Relaxed structures: CdSnO2

In CdSnO2, every Sn atom was replaced by Cr, Cu, Zn or Pb. Each began in the structure of CdSnO2, and the atoms and the lattice relaxed within its symmetry.

CdZnO2 (P4mm), held on the lattice of CdSnO2, relaxed in rev-vdW-DF2 (VASP):
{"group": "P4mm", "cell": {"a": 3.974, "c": 4.41}, "sites": [["Cd", "1a", 0, 0, 0.1844], ["O", "2c", 0, 0.5, 0.9613], ["Zn", "1b", 0.5, 0.5, 0.893]]}
